Relaxed structures: Pd4GeSi

In Pd4GeSi at 2.5 GPa, every Pd atom was replaced by Co, Ir or Pt. Each began in the structure of Pd4GeSi, and the atoms and the lattice relaxed at 2.5 GPa within its symmetry.

Pd4GeSi (P-6m2), at 2.5 GPa, relaxed in PBEsol (VASP):
{"group": "P-6m2", "cell": {"a": 4.2, "c": 5.515}, "sites": [["Ge", "1d", "1/3", "2/3", 0.5], ["Pd", "1c", "1/3", "2/3", 0], ["Pd", "1f", "2/3", "1/3", 0.5], ["Pd", "2g", 0, 0, 0.2468], ["Si", "1e", "2/3", "1/3", 0]]}

Co4GeSi (P-6m2), at 2.5 GPa, relaxed in PBEsol (VASP):
{"group": "P-6m2", "cell": {"a": 3.886, "c": 4.863}, "sites": [["Co", "1c", "1/3", "2/3", 0], ["Co", "1f", "2/3", "1/3", 0.5], ["Co", "2g", 0, 0, 0.2457], ["Ge", "1d", "1/3", "2/3", 0.5], ["Si", "1e", "2/3", "1/3", 0]]}

Ir4GeSi (P-6m2), at 2.5 GPa, relaxed in PBEsol (VASP):
{"group": "P-6m2", "cell": {"a": 4.187, "c": 5.449}, "sites": [["Ge", "1d", "1/3", "2/3", 0.5], ["Ir", "1c", "1/3", "2/3", 0], ["Ir", "1f", "2/3", "1/3", 0.5], ["Ir", "2g", 0, 0, 0.2459], ["Si", "1e", "2/3", "1/3", 0]]}
